Relaxed structures: Ba3ZrTi2O9

In Ba3ZrTi2O9, every Ti atom was replaced by Sn or Hf. Each began in the structure of Ba3ZrTi2O9, and the atoms and the lattice relaxed within its symmetry.

Ba3ZrSn2O9 (Pmm2), held on the lattice of Ba3ZrTi2O9, relaxed in r2SCAN (VASP):
{"group": "Pmm2", "cell": {"a": 4.078, "b": 12.1, "c": 4.159}, "sites": [["Ba", "1a", 0, 0, 0.9962], ["Ba", "2g", 0, 0.3307, 0.9959], ["O", "1b", 0, 0.5, 0.4952], ["O", "1c", 0.5, 0, 0.4961], ["O", "1d", 0.5, 0.5, 0.9956], ["O", "2g", 0, 0.1658, 0.496], ["O", "2h", 0.5, 0.1658, 0.9962], ["O", "2h", 0.5, 0.3306, 0.4959], ["Sn", "2h", 0.5, 0.1654, 0.4963], ["Zr", "1d", 0.5, 0.5, 0.4957]]}

Ba3ZrSn2O9 (started in Pmm2), held on the lattice of Ba3ZrTi2O9, relaxed in PBEsol (VASP):
{"group": "Pmmm", "cell": {"a": 4.054, "b": 4.127, "c": 12.026}, "sites": [["Ba", "1a", 0, 0, 0], ["Ba", "2q", 0, 0, 0.3312], ["O", "1d", 0.5, 0, 0.5], ["O", "1f", 0.5, 0.5, 0], ["O", "1g", 0, 0.5, 0.5], ["O", "2r", 0, 0.5, 0.1661], ["O", "2s", 0.5, 0, 0.1662], ["O", "2t", 0.5, 0.5, 0.3312], ["Sn", "2t", 0.5, 0.5, 0.1656], ["Zr", "1h", 0.5, 0.5, 0.5]]}
